Relaxed structures: YIr3B2

In YIr3B2, a fraction x of the B atoms was replaced by Al. Every composition used one cell of 12 atoms with 4 of these sites, and the atoms and the lattice relaxed.

YIr3B2 (P6/mmm), relaxed in r2SCAN (our DFT code):
{"group": "P6/mmm", "cell": {"a": 5.433, "c": 3.138}, "sites": [["B", "2c", "1/3", "2/3", 0], ["Ir", "3g", 0, 0.5, 0.5], ["Y", "1a", 0, 0, 0]]}

YIr3B2 (P6/mmm), relaxed in PBEsol (our DFT code):
{"group": "P6/mmm", "cell": {"a": 5.397, "c": 3.138}, "sites": [["B", "2c", "1/3", "2/3", 0], ["Ir", "3g", 0, 0.5, 0.5], ["Y", "1a", 0, 0, 0]]}

YIr3B2 (P6/mmm), relaxed in BEEF-vdW (VASP):
{"group": "P6/mmm", "cell": {"a": 5.463, "c": 3.169}, "sites": [["B", "2c", "1/3", "2/3", 0], ["Ir", "3g", 0, 0.5, 0.5], ["Y", "1a", 0, 0, 0]]}

YIr3B2 (P6/mmm), relaxed in HSE06 (our DFT code):
{"group": "P6/mmm", "cell": {"a": 5.479, "c": 3.046}, "sites": [["B", "2c", "1/3", "2/3", 0], ["Ir", "3g", 0, 0.5, 0.5], ["Y", "1a", 0, 0, 0]]}

Y2Ir6AlB3 (P-6m2), relaxed in PBEsol (our DFT code):
{"group": "P-6m2", "cell": {"a": 5.432, "c": 6.652}, "sites": [["Al", "1e", "2/3", "1/3", 0], ["B", "1c", "1/3", "2/3", 0], ["B", "1d", "1/3", "2/3", 0.5], ["B", "1f", "2/3", "1/3", 0.5], ["Ir", "6n", 0.0071, 0.5036, 0.2735], ["Y", "1a", 0, 0, 0], ["Y", "1b", 0, 0, 0.5]]}

YIr3AlB (P63/mmc), unstable to distortion according to a learned potential, relaxed in PBEsol (our DFT code):
{"group": "P6_3/mmc", "cell": {"a": 5.453, "c": 7.026}, "sites": [["Al", "2c", "1/3", "2/3", 0.25], ["B", "2d", "1/3", "2/3", 0.75], ["Ir", "6g", 0, 0.5, 0], ["Y", "2b", 0, 0, 0.25]]}

YIr3AlB (P63/mmc), unstable to distortion according to a learned potential, relaxed in BEEF-vdW (VASP):
{"group": "P6_3/mmc", "cell": {"a": 5.535, "c": 7.063}, "sites": [["Al", "2c", "1/3", "2/3", 0.25], ["B", "2d", "1/3", "2/3", 0.75], ["Ir", "6g", 0, 0.5, 0], ["Y", "2b", 0, 0, 0.25]]}

YIr3AlB (P63/mmc), unstable to distortion according to a learned potential, relaxed in HSE06 (our DFT code):
{"group": "P6_3/mmc", "cell": {"a": 5.496, "c": 6.932}, "sites": [["Al", "2c", "1/3", "2/3", 0.25], ["B", "2d", "1/3", "2/3", 0.75], ["Ir", "6g", 0, 0.5, 0], ["Y", "2b", 0, 0, 0.25]]}

Y2Ir6Al3B (P-6m2), unstable to distortion according to a learned potential, relaxed in PBEsol (our DFT code):
{"group": "P-6m2", "cell": {"a": 5.511, "c": 7.252}, "sites": [["Al", "1b", 0, 0, 0.5], ["Al", "1c", "1/3", "2/3", 0], ["Al", "1d", "1/3", "2/3", 0.5], ["B", "1a", 0, 0, 0], ["Ir", "6n", 0.1615, 0.323, 0.2328], ["Y", "1e", "2/3", "1/3", 0], ["Y", "1f", "2/3", "1/3", 0.5]]}

YIr3Al2 (P6/mmm), relaxed in r2SCAN (our DFT code):
{"group": "P6/mmm", "cell": {"a": 5.525, "c": 3.825}, "sites": [["Al", "2c", "1/3", "2/3", 0], ["Ir", "3g", 0, 0.5, 0.5], ["Y", "1a", 0, 0, 0]]}

YIr3Al2 (P6/mmm), relaxed in PBEsol (our DFT code):
{"group": "P6/mmm", "cell": {"a": 5.484, "c": 3.839}, "sites": [["Al", "2c", "1/3", "2/3", 0], ["Ir", "3g", 0, 0.5, 0.5], ["Y", "1a", 0, 0, 0]]}

YIr3Al2 (P6/mmm), relaxed in HSE06 (our DFT code):
{"group": "P6/mmm", "cell": {"a": 5.537, "c": 3.781}, "sites": [["Al", "2c", "1/3", "2/3", 0], ["Ir", "3g", 0, 0.5, 0.5], ["Y", "1a", 0, 0, 0]]}
